Crystal record: RbKHgSb (F-43m)

RbKHgSb was modelled from RbKNaSb (P-6m2) by replacing Na by Hg, then relaxing it anew from a structure of space group F-43m.

VASP relaxed the cell in r2SCAN, with PBE PAW potentials (K_sv, Rb_sv, Sb, Hg), a 450 eV cutoff, Gaussian smearing of 0.1 eV. That geometry also served for the hybrid HSE06 (VASP). A copy was also relaxed with PBEsol (VASP) and the machine-learned potential PET-OMAD-S.

Computing times, on virtual CPUs of a shared Intel Xeon server
Method | k-points | One run
r2SCAN (VASP) | 8×8×8 | not given
r2SCAN (GPAW) | 8×8×8 | 3.7 min on 2 CPUs
PBEsol (VASP) | 8×8×8 | not given
LAK (VASP) | 8×8×8 | not given
MS-B86bl (VASP) | 8×8×8 | not given
HSE06 (VASP) | 6×6×6 | not given
PET-OMAD-S | n/a | under 1 s on 1 CPU
One run is the wall time to compute the 4-atom cell from scratch, at fixed geometry with those k-points, plus any analysis of its bands, orbitals and charges, which differs between methods. HSE06 (VASP) takes its exact exchange from every second k-point along each axis.

A machine-learned potential finds that this structure, once disturbed, distorts and gains at least 50 meV per atom. The Fermi velocity is from interpolated bands, which at times puts it 10 to 20% too low. HSE06 tends to make a metal's bands too wide and its moments too large, so a GGA is often nearer to measurement. The density of states is a broadened average over interpolated bands, and can be 20% or more from the value at the Fermi level itself.

{"space_group": "F-43m (No. 216)", "abc_angstrom": [8.167, 8.167, 8.167], "angles": [90, 90, 90], "sites": [["Hg", "4d", 0.25, 0.25, 0.75], ["K", "4c", 0.25, 0.25, 0.25], ["Rb", "4a", 0, 0, 0], ["Sb", "4b", 0, 0, 0.5]]}

Property | Method and value
Formation energy (eV/atom) | r2SCAN gives −0.343, PBEsol gives −0.251, PET-OMAD-S gives −0.269
Volume per atom (Å³) | r2SCAN gives 34.05, PBEsol gives 32.43, PET-OMAD-S gives 32.03
Density of states at E_F (states/eV per atom) | r2SCAN gives 0.56, HSE06 gives 0.46, PBEsol gives 0.55
Mean Fermi velocity (10⁵ m/s) | r2SCAN gives 3.4, HSE06 gives 4.5, PBEsol gives 3.6

It has no band gap in r2SCAN, and the states at the Fermi level are mainly Sb p and Hg s. It has none in HSE06 either.

At 0 K, PET-OMAD-S finds almost no stiffness against one strain. In r2SCAN another structure, of space group P-3m1, lies 20 meV/atom lower.